Orthorhombic Ni8SnGeSi6 from first principles

Ni8SnGeSi6 was built from Ni4GeSi3 (Pmm2; itself made from NiSi by substitution) by replacing 50% of the Ge by Sn in an ordered pattern.

r2SCAN: meta-GGA DFT (VASP), gave the structure
PBEsol: plane-wave DFT (VASP), relaxed for itself
MACE-MPA-0: machine-learned potential, relaxed for itself

Computing times, on virtual CPUs of a shared Intel Xeon server
Method | k-points | One run
r2SCAN (VASP) | 6×6×5 | not given
r2SCAN (GPAW) | 6×6×5 | 11 min on 8 CPUs
PBEsol (VASP) | 6×6×5 | not given
rSCAN (VASP) | 6×6×5 | not given
MACE-MPA-0 | n/a | under 1 s on 1 CPU
One run is the wall time to compute the 16-atom cell from scratch, at fixed geometry with those k-points, plus any analysis of its bands, orbitals and charges, which differs between methods.

The properties listed below are for a state with no moment on Ni. The density of states is a broadened average over interpolated bands, and can be 20% or more from the value at the Fermi level itself.

The crystal is orthorhombic (Amm2). Its primitive cell in POSCAR format:
Ni8SnGeSi6
1.0
-3.3146 0 -4.7678
3.3146 0 -4.7678
0 -6.1941 0
Si Ni Sn Ge
6 8 1 1
Direct
0.581 0.5851 0.2594
0.0851 0.081 0.2594
0.581 0.5851 0.7406
0.0851 0.081 0.7406
0.6737 0.1737 0.5
0.1773 0.6773 0.5
0.8359 0.8197 0.2796
0.3197 0.3359 0.2796
0.4094 0.9094 0
0.9258 0.4258 0
0.8359 0.8197 0.7204
0.3197 0.3359 0.7204
0.4223 0.9223 0.5
0.917 0.417 0.5
0.6649 0.1649 0
0.1663 0.6663 0

Property | Method and value
Formation energy (eV/atom) | r2SCAN gives −0.286, PBEsol gives −0.421, MACE-MPA-0 gives −0.329
Volume per atom (Å³) | r2SCAN gives 12.24, PBEsol gives 12.16, MACE-MPA-0 gives 12.39
Bulk modulus (GPa) | MACE-MPA-0 gives 159
Density of states within 0.4 eV of E_F (states/eV per atom) | r2SCAN gives 0.30, PBEsol gives 0.31

It has no band gap in r2SCAN, and the states at the Fermi level are mainly Ni d.

At 0 K, MACE-MPA-0 finds no imaginary vibration at the zone centre. Its r2SCAN energy of mixing from Ni4GeSi3 and Ni4SnSi3 in the Pmm2 structure is +4 meV/atom.